Relaxed structures: Fe4Co4PtNi

In Fe4Co4PtNi, one Fe atom in 16 (site 1 of 4) was replaced by Cr, Mn or Mo. All runs used one cell of 40 atoms, in which the atoms and the lattice relaxed.

Fe4Co4PtNi (P4mm), spin-polarized, relaxed in r2SCAN:
{"group": "P4mm", "cell": {"a": 2.844, "c": 14.52}, "sites": [["Co", "1b", 0.5, 0.5, 0.093], ["Co", "1b", 0.5, 0.5, 0.2853], ["Co", "1b", 0.5, 0.5, 0.7048], ["Co", "1b", 0.5, 0.5, 0.8991], ["Fe", "1a", 0, 0, 0.1929], ["Fe", "1a", 0, 0, 0.6062], ["Fe", "1a", 0, 0, 0.8018], ["Fe", "1a", 0, 0, 0.9973], ["Ni", "1b", 0.5, 0.5, 0.5187], ["Pt", "1a", 0, 0, 0.4007]]}

Fe4Co4PtNi (P4mm), spin-polarized, relaxed in PBEsol:
{"group": "P4mm", "cell": {"a": 2.817, "c": 14.327}, "sites": [["Co", "1a", 0, 0, 0.093], ["Co", "1a", 0, 0, 0.2827], ["Co", "1a", 0, 0, 0.7053], ["Co", "1a", 0, 0, 0.8997], ["Fe", "1b", 0.5, 0.5, 0.1922], ["Fe", "1b", 0.5, 0.5, 0.6076], ["Fe", "1b", 0.5, 0.5, 0.8024], ["Fe", "1b", 0.5, 0.5, 0.9971], ["Ni", "1a", 0, 0, 0.5192], ["Pt", "1b", 0.5, 0.5, 0.4008]]}

Cr substituting for Fe (site 1 of 4) in Fe4Co4PtNi (P4mm), 1 in 16, spin-polarized, relaxed in r2SCAN:
40
Lattice="0 5.6947 0 -5.6944 0 0 2.8472 2.8473 14.5334" pbc="T T T"
Fe -2.844 2.845 0.034
Fe 0.003 2.845 0.031
Fe -2.844 5.692 0.03
Cr 0.003 5.692 0.035
Co -4.254 1.436 1.479
Co -1.435 1.436 1.479
Co -4.254 4.254 1.479
Co -1.435 4.254 1.479
Fe -2.844 2.845 2.886
Fe 0.003 2.845 2.874
Fe -2.844 5.692 2.873
Fe 0.003 5.692 2.866
Co -4.267 1.422 4.29
Co -1.422 1.422 4.29
Co -4.267 4.268 4.29
Co -1.422 4.268 4.29
Fe -2.844 2.845 5.729
Fe 0.003 2.845 5.715
Fe -2.844 5.692 5.712
Fe 0.003 5.692 5.705
Ni -4.276 1.411 6.989
Ni -1.413 1.411 6.989
Ni -4.276 4.279 6.989
Ni -1.413 4.279 6.989
Pt -2.844 2.845 8.688
Pt 0.003 2.845 8.702
Pt -2.844 5.692 8.706
Pt 0.003 5.692 8.717
Co -1.427 4.262 10.368
Co 1.432 4.262 10.368
Co -1.427 7.123 10.368
Co 1.432 7.123 10.368
Fe -2.844 2.845 11.742
Fe 0.003 2.845 11.725
Fe -2.844 5.692 11.725
Fe 0.003 5.692 11.709
Co -1.404 4.286 13.156
Co 1.409 4.286 13.156
Co -1.404 7.099 13.156
Co 1.409 7.099 13.156

Cr substituting for Fe (site 1 of 4) in Fe4Co4PtNi (P4mm), 1 in 16, spin-polarized, relaxed in PBEsol:
40
Lattice="0 5.6369 0 -5.6341 0 0 2.817 2.8184 14.3357" pbc="T T T"
Fe -2.814 2.816 0.035
Fe 0.003 2.816 0.032
Fe -2.814 5.635 0.032
Cr 0.003 5.635 0.037
Co -4.219 1.411 1.437
Co -1.409 1.411 1.437
Co -4.219 4.222 1.437
Co -1.409 4.222 1.437
Fe -2.814 2.816 2.827
Fe 0.003 2.816 2.831
Fe -2.814 5.635 2.831
Fe 0.003 5.635 2.822
Co -4.207 1.424 4.223
Co -1.421 1.424 4.223
Co -4.207 4.208 4.223
Co -1.421 4.208 4.223
Fe 0.003 5.635 5.512
Fe 0.003 2.816 5.63
Fe -2.814 5.635 5.621
Fe -2.814 2.816 5.709
Ni -1.331 4.306 6.898
Ni 1.336 4.306 6.898
Ni -1.331 6.963 6.898
Ni 1.336 6.963 6.898
Pt -2.814 2.816 8.442
Pt 0.003 2.816 8.579
Pt -2.814 5.635 8.59
Pt 0.003 5.635 8.736
Co -1.489 4.137 10.263
Co 1.495 4.137 10.263
Co -1.489 7.132 10.263
Co 1.495 7.132 10.263
Fe 0.003 5.635 11.473
Fe 0.003 2.816 11.563
Fe -2.814 5.635 11.556
Fe -2.814 2.816 11.681
Co -1.387 4.245 12.987
Co 1.393 4.245 12.987
Co -1.387 7.024 12.987
Co 1.393 7.024 12.987

Mn substituting for Fe (site 1 of 4) in Fe4Co4PtNi (P4mm), 1 in 16, spin-polarized, relaxed in r2SCAN:
{"group": "I4mm", "cell": {"a": 5.694, "c": 29.041}, "sites": [["Co", "8c", 0.2472, 0.2472, 0.4536], ["Co", "8c", 0.2475, 0.2475, 0.5518], ["Co", "8c", 0.2491, 0.2491, 0.8577], ["Co", "8c", 0.25, 0.25, 0.6485], ["Fe", "2a", 0, 0, 0.0996], ["Fe", "2a", 0, 0, 0.1973], ["Fe", "2a", 0, 0, 0.4039], ["Fe", "2a", 0, 0, 0.5021], ["Fe", "2a", 0, 0, 0.6001], ["Fe", "2a", 0, 0, 0.698], ["Fe", "2a", 0, 0, 0.9047], ["Fe", "4b", 0, 0.5, 0.002], ["Fe", "4b", 0, 0.5, 0.0998], ["Fe", "4b", 0, 0.5, 0.1976], ["Fe", "4b", 0, 0.5, 0.4042], ["Mn", "2a", 0, 0, 0.0022], ["Ni", "8c", 0.2485, 0.2485, 0.2413], ["Pt", "2a", 0, 0, 0.3007], ["Pt", "2a", 0, 0, 0.7998], ["Pt", "4b", 0, 0.5, 0.3003]]}

Mn substituting for Fe (site 1 of 4) in Fe4Co4PtNi (P4mm), 1 in 16, spin-polarized, relaxed in PBEsol:
{"group": "I4mm", "cell": {"a": 5.632, "c": 28.721}, "sites": [["Co", "8c", 0.2347, 0.2347, 0.8588], ["Co", "8c", 0.246, 0.246, 0.4538], ["Co", "8c", 0.247, 0.247, 0.6482], ["Co", "8c", 0.2487, 0.2487, 0.5512], ["Fe", "2a", 0, 0, 0.0993], ["Fe", "2a", 0, 0, 0.193], ["Fe", "2a", 0, 0, 0.4012], ["Fe", "2a", 0, 0, 0.5021], ["Fe", "2a", 0, 0, 0.5995], ["Fe", "2a", 0, 0, 0.7002], ["Fe", "2a", 0, 0, 0.9084], ["Fe", "4b", 0, 0.5, 0.002], ["Fe", "4b", 0, 0.5, 0.0996], ["Fe", "4b", 0, 0.5, 0.1971], ["Fe", "4b", 0, 0.5, 0.4042], ["Mn", "2a", 0, 0, 0.0024], ["Ni", "8c", 0.2357, 0.2357, 0.2416], ["Pt", "2a", 0, 0, 0.3057], ["Pt", "2a", 0, 0, 0.7953], ["Pt", "4b", 0, 0.5, 0.3003]]}

Mo substituting for Fe (site 1 of 4) in Fe4Co4PtNi (P4mm), 1 in 16, spin-polarized, relaxed in r2SCAN:
{"group": "I4mm", "cell": {"a": 5.722, "c": 29.025}, "sites": [["Co", "8c", 0.2458, 0.2458, 0.4522], ["Co", "8c", 0.2464, 0.2464, 0.5516], ["Co", "8c", 0.2484, 0.2484, 0.8564], ["Co", "8c", 0.25, 0.25, 0.1484], ["Fe", "2a", 0, 0, 0.1002], ["Fe", "2a", 0, 0, 0.1972], ["Fe", "2a", 0, 0, 0.4014], ["Fe", "2a", 0, 0, 0.5014], ["Fe", "2a", 0, 0, 0.6008], ["Fe", "2a", 0, 0, 0.698], ["Fe", "2a", 0, 0, 0.9027], ["Fe", "4b", 0, 0.5, 0.0013], ["Fe", "4b", 0, 0.5, 0.1], ["Fe", "4b", 0, 0.5, 0.1974], ["Fe", "4b", 0, 0.5, 0.4026], ["Mo", "2a", 0, 0, 0.0013], ["Ni", "8c", 0.2482, 0.2482, 0.2408], ["Pt", "2a", 0, 0, 0.2998], ["Pt", "2a", 0, 0, 0.7985], ["Pt", "4b", 0, 0.5, 0.2993]]}

Mo substituting for Fe (site 1 of 4) in Fe4Co4PtNi (P4mm), 1 in 16, spin-polarized, relaxed in PBEsol:
{"group": "I4mm", "cell": {"a": 5.653, "c": 28.678}, "sites": [["Co", "8c", 0.2336, 0.2336, 0.8578], ["Co", "8c", 0.2416, 0.2416, 0.4522], ["Co", "8c", 0.2448, 0.2448, 0.5513], ["Co", "8c", 0.2475, 0.2475, 0.6479], ["Fe", "2a", 0, 0, 0.099], ["Fe", "2a", 0, 0, 0.1927], ["Fe", "2a", 0, 0, 0.3986], ["Fe", "2a", 0, 0, 0.5016], ["Fe", "2a", 0, 0, 0.6005], ["Fe", "2a", 0, 0, 0.6997], ["Fe", "2a", 0, 0, 0.9075], ["Fe", "4b", 0, 0.5, 0.0012], ["Fe", "4b", 0, 0.5, 0.0996], ["Fe", "4b", 0, 0.5, 0.1968], ["Fe", "4b", 0, 0.5, 0.4026], ["Mo", "2a", 0, 0, 0.0013], ["Ni", "8c", 0.2361, 0.2361, 0.2409], ["Pt", "2a", 0, 0, 0.3047], ["Pt", "2a", 0, 0, 0.7943], ["Pt", "4b", 0, 0.5, 0.2995]]}
